Crystal record: Te2MoO9 (P-3m1)

Te2MoO9 was built from W2MoO9 (P-3m1; itself made from WO3 by substitution) by replacing W by Te.

We optimised the atoms and lattice with plane-wave PBE in VASP, keeping the symmetry. We then ran the hybrid HSE06 (VASP) and MS2 (GPAW) on the result. For comparison we relaxed it with the machine-learned potential PET-OMat-S.

Computing times, on virtual CPUs of a shared server
Method | k-points | One run
PBE (VASP) | 7×7×5 | not given
MS2 (GPAW) | 7×7×5 | 8.4 min on 8 CPUs
HSE06 (VASP) | 4×4×3 | not given
PET-OMat-S | n/a | under 1 s on 1 CPU
One run is the wall time to compute the 12-atom cell from scratch, at fixed geometry with those k-points, plus any analysis of its bands, orbitals and charges, which differs between methods.

A machine-learned potential finds that this structure, once disturbed, distorts and gains at least 68 meV per atom. Spin-orbit coupling is left out of the properties listed below, though the crystal holds Te.

The crystal is trigonal (P-3m1). Its primitive cell in extended XYZ format, in Å:
12
Lattice="2.6956 -4.6689 0 2.6956 4.6689 0 0 0 6.598" pbc="T T T"
O 2.696 0 3.299
O 4.046 -0.777 1.091
O 1.348 2.334 3.299
O 2.696 3.115 5.507
O 1.348 -2.334 3.299
O 4.046 0.777 5.507
O 2.696 -3.115 1.091
O 1.345 0.777 5.507
O 1.345 -0.777 1.091
Mo 0 0 0
Te 2.696 -1.556 2.199
Te 2.696 1.556 4.399

Te has 6 O at 1.91 Å; Mo has 6 O at 1.90 Å.

Band gap (eV): PBE gives 0.11, HSE06 gives 1.41, MS2 gives 0.39
Formation energy (eV/atom): PBE gives −1.083
Volume per atom (Å³): PBE gives 13.84, PET-OMat-S gives 13.89
Bulk modulus (GPa): PET-OMat-S gives 173

In Quantum ESPRESSO, PBE gives a band gap of 0.00 eV and a formation energy of −0.939 eV/atom. The hybrid HSE06@PBE in the program GPAW has no result, as it needs a gap in the underlying bands, and they have none.

At 0 K, PET-OMat-S finds it unstable, with imaginary vibration at the zone centre (down to 139i cm⁻¹).